Ba2Cu2VO5 (Cmmm)

The starting structure is that of Sr2Cu3O5 (Cmmm), with the Cu on one of its sites replaced by V, and Sr replaced by Ba.

Method
VASP relaxed the atoms and the lattice in PBE+U, with PBE PAW potentials (O, V_pv, Cu, Ba_sv_GW), a 520 eV cutoff, Gaussian smearing of 0.05 eV, U = 3.25 eV on V d and 6×5×5 k-points along the computed cell's own vectors. r2SCAN was run once at that geometry, with no U, from the same starting spins. The spins are collinear and spin–orbit coupling is left out, so no moment has an orbital part. An atom's moment is the part within a sphere round it, so the atoms' moments needn't add up to the cell's. In a test, such moments on V to Ni lay typically 0.2 to 0.4 μB from measured ordered moments. In a test, a search of spin orders like the one below ended with antiparallel spins for three in four known antiferromagnets, and with parallel ones for seven in eight ferromagnets.

Computing times, on virtual CPUs of a shared Intel Xeon server
Method | k-points | Work | Runs | Total CPU time
PBE+U (VASP) | 6×5×5 | 1 cell of 10 atoms, relaxed | 9 | 3.7 h
r2SCAN (VASP) | 6×5×5 | 1 cell of 10 atoms, fixed geometry | 1 | 27 min
A total includes any relaxation, mostly from another method's geometry, and further runs for band edges, spin states, other properties or references, whose cells and meshes can differ.

In a metal, r2SCAN tends to overstate moments. The PBE+U formation energy is against the pure elements, each relaxed by the same method but with no U on V. It includes the fitted corrections of Wang et al. (2021) that the Materials Project uses: −0.687 eV for each O and −1.700 eV for each V. In a test on known compounds, such values lay typically 0.05 eV per atom from measured enthalpies, and over 0.18 in one case of ten. It doesn't show whether the crystal is stable against other compounds.

Structure
The crystal is orthorhombic (Cmmm). Its 10-atom cell in JSON:
{"lattice_angstrom": [[0.0, 0.0, -3.9524], [-4.1608, 0.0, 0.0], [-2.0804, 9.6387, 0.0]], "species": ["O", "O", "O", "O", "O", "V", "Cu", "Cu", "Ba", "Ba"], "fractional": [[0.0, 0.2967, 0.4065], [0.0, 0.7033, 0.5935], [0.0, 0.0975, 0.8049], [0.0, 0.9025, 0.1951], [0.0, 0.5, 0.0], [0.0, 0.0, 0.0], [0.0, 0.8013, 0.3974], [0.0, 0.1987, 0.6026], [0.5, 0.3917, 0.2165], [0.5, 0.6083, 0.7835]]}

Spin moments in μB, in the same order of atoms:
PBE+U: 0.02 0.02 −0.04 −0.04 0.00 1.52 0.02 0.02 0.00 0.00
r2SCAN: 0.22 0.22 −0.01 −0.01 0.00 1.35 0.42 0.42 0.00 0.00

Results
Net spin moment of the 10-atom cell: PBE+U gives 1.60 μB, r2SCAN gives 2.76 μB
Formation energy: PBE+U gives −1.991 eV/atom
Volume: PBE+U gives 15.85 Å³ per atom

In PBE+U the state given has parallel spins, and no gap or one of under 0.1 eV. Its spins started with sizes of 3 μB on V and 1 μB on Cu. The crystal was first relaxed from a start with parallel spins, and two other patterns of signs were then tried at that geometry. The first state is the one given. The nearest other had antiparallel spins that cancel, and lay 6 meV per atom of V above it. So small a difference leaves the true order open. The relaxation kept the symmetry of the atoms and their starting spins. Any distortions of under 0.02 Å were then averaged out. r2SCAN reached another spin state than PBE+U did.